Relaxed structures: Si3N4

One point defect at a time was put into Si3N4: N vacancy (site 1 of 2); Li interstitial; H interstitial. The perfect cell has 28 atoms. Its lattice was held, and the atoms relaxed.

A neutral H interstitial in Si3N4 (P63/m), 28-atom cell, spin-polarized, relaxed in PBE (VASP):
29
Lattice="0 0 5.8506 7.6608 0 0 -3.8304 6.6344 0" pbc="T T T"
Si 5.269 1.147 0.748
Si 2.286 1.505 0.747
N -0.977 2.172 0.747
N 3.884 2.173 0.714
N 2.466 4.701 0.717
N -1.331 6.413 0.738
Si 3.973 3.881 0.96
N 5.294 0.194 2.21
N 1.43 1.938 2.21
Si -0.157 2.677 2.21
N 0.096 4.394 2.21
N 5.034 4.457 2.21
Si 1.677 5.091 2.21
Si -1.251 5.473 2.21
Si 3.973 3.881 3.461
Si 5.269 1.147 3.673
Si 2.286 1.505 3.673
N -0.977 2.172 3.674
N 3.884 2.173 3.706
N 2.466 4.701 3.704
N -1.331 6.413 3.682
N 5.288 0.205 5.136
N 1.429 1.942 5.136
Si -0.159 2.648 5.136
N 0.023 4.378 5.136
N 4.763 4.573 5.136
Si 1.607 5.116 5.136
H 4.195 5.441 5.136
Si -1.308 5.46 5.136
